Relaxed structures: AgInSe2

Films of AgInSe2 with (100) faces were cut to different thicknesses. Each has the bulk's composition, and bare surfaces. Indices refer to the conventional cell of the ordered crystal (P4/nmm). On the cubic axes of the simpler crystal in which Ag and In aren't told apart, (100) is of the type {110}. The in-plane lattice was held at the bulk's, and all atoms relaxed.

The (100) surface of AgInSe2 (P4/nmm), 7.9 Å film, relaxed in PBEsol:
16
Lattice="3.9228 0 0 0 11.3735 0 0 0 18.9129" pbc="T T F"
Se 2.942 3.847 4.915
In 2.942 10.351 5.889
In 0.981 2.887 6.312
Ag 2.942 5.875 6.416
Se 0.981 0.424 7.055
Se 2.942 8.151 7.453
Se 0.981 4.479 8.39
Ag 0.981 7.55 9.015
Ag 2.942 3.824 9.898
Se 2.942 6.894 10.523
Se 0.981 3.222 11.46
Se 2.942 10.95 11.858
Ag 0.981 5.498 12.497
In 2.942 8.487 12.601
In 0.981 1.023 13.024
Se 0.981 7.526 13.998
